Relaxed structures: LaAlGe

In LaAlGe, every Al atom was replaced by Ga or Ir. Each began in the structure of LaAlGe, and the atoms and the lattice relaxed within its symmetry.

LaAlGe (I41md), relaxed in AM05 (VASP):
{"group": "I4_1md", "cell": {"a": 4.308, "c": 14.779}, "sites": [["Al", "4a", 0, 0, 0.8329], ["Ge", "4a", 0, 0, 0.6664], ["La", "4a", 0, 0, 0.2492]]}

LaAlGe (I41md), relaxed in r2SCAN+SOC (our DFT code):
{"group": "I4_1md", "cell": {"a": 4.375, "c": 14.767}, "sites": [["Al", "4a", 0, 0, 0.8329], ["Ge", "4a", 0, 0, 0.666], ["La", "4a", 0, 0, 0.2497]]}

LaAlGe (I41md), relaxed in vdW-DF-cx (SIESTA):
{"group": "I4_1md", "cell": {"a": 4.332, "c": 14.842}, "sites": [["Al", "4a", 0, 0, 0.8329], ["Ge", "4a", 0, 0, 0.6664], ["La", "4a", 0, 0, 0.2492]]}

LaGaGe (I41md), unstable to distortion according to a learned potential, relaxed in PBEsol (our DFT code):
{"group": "I4_1md", "cell": {"a": 4.316, "c": 14.526}, "sites": [["Ga", "4a", 0, 0, 0.8329], ["Ge", "4a", 0, 0, 0.6658], ["La", "4a", 0, 0, 0.2498]]}

LaGaGe (I41md), unstable to distortion according to a learned potential, relaxed in AM05 (VASP):
{"group": "I4_1md", "cell": {"a": 4.312, "c": 14.547}, "sites": [["Ga", "4a", 0, 0, 0.8329], ["Ge", "4a", 0, 0, 0.6658], ["La", "4a", 0, 0, 0.2497]]}

LaGaGe (I41md), unstable to distortion according to a learned potential, relaxed in r2SCAN+SOC (our DFT code):
{"group": "I4_1md", "cell": {"a": 4.401, "c": 14.504}, "sites": [["Ga", "4a", 0, 0, 0.833], ["Ge", "4a", 0, 0, 0.6651], ["La", "4a", 0, 0, 0.2503]]}

LaGaGe (I41md), unstable to distortion according to a learned potential, relaxed in vdW-DF-cx (SIESTA):
{"group": "I4_1md", "cell": {"a": 4.344, "c": 14.681}, "sites": [["Ga", "4a", 0, 0, 0.8329], ["Ge", "4a", 0, 0, 0.6658], ["La", "4a", 0, 0, 0.2498]]}

LaIrGe (I41md), relaxed in AM05 (VASP):
{"group": "I4_1md", "cell": {"a": 4.319, "c": 14.222}, "sites": [["Ge", "4a", 0, 0, 0.6658], ["Ir", "4a", 0, 0, 0.8373], ["La", "4a", 0, 0, 0.2454]]}

LaIrGe (I41md), relaxed in r2SCAN+SOC (our DFT code):
{"group": "I4_1md", "cell": {"a": 4.371, "c": 14.248}, "sites": [["Ge", "4a", 0, 0, 0.6658], ["Ir", "4a", 0, 0, 0.8381], ["La", "4a", 0, 0, 0.2446]]}

LaIrGe (I41md), relaxed in vdW-DF-cx (SIESTA):
{"group": "I4_1md", "cell": {"a": 4.328, "c": 14.413}, "sites": [["Ge", "4a", 0, 0, 0.6658], ["Ir", "4a", 0, 0, 0.8364], ["La", "4a", 0, 0, 0.2463]]}

LaIrGe (I41md), held on the lattice of LaAlGe, relaxed in r2SCAN (our DFT code):
{"group": "I4_1md", "cell": {"a": 4.377, "c": 14.762}, "sites": [["Ge", "4a", 0, 0, 0.6666], ["Ir", "4a", 0, 0, 0.8361], ["La", "4a", 0, 0, 0.2457]]}

LaIrGe (I41md), held on the lattice of LaAlGe, relaxed in PBEsol (our DFT code):
{"group": "I4_1md", "cell": {"a": 4.309, "c": 14.742}, "sites": [["Ge", "4a", 0, 0, 0.6665], ["Ir", "4a", 0, 0, 0.8347], ["La", "4a", 0, 0, 0.2473]]}

LaIrGe (I41md), held on the lattice of LaAlGe, relaxed in AM05 (VASP):
{"group": "I4_1md", "cell": {"a": 4.308, "c": 14.779}, "sites": [["Ge", "4a", 0, 0, 0.6665], ["Ir", "4a", 0, 0, 0.8345], ["La", "4a", 0, 0, 0.2475]]}

LaIrGe (I41md), held on the lattice of LaAlGe, relaxed in r2SCAN+SOC (our DFT code):
{"group": "I4_1md", "cell": {"a": 4.375, "c": 14.767}, "sites": [["Ge", "4a", 0, 0, 0.6666], ["Ir", "4a", 0, 0, 0.836], ["La", "4a", 0, 0, 0.2459]]}

LaIrGe (I41md), held on the lattice of LaAlGe, relaxed in vdW-DF-cx (SIESTA):
{"group": "I4_1md", "cell": {"a": 4.333, "c": 14.842}, "sites": [["Ge", "4a", 0, 0, 0.6664], ["Ir", "4a", 0, 0, 0.8345], ["La", "4a", 0, 0, 0.2476]]}
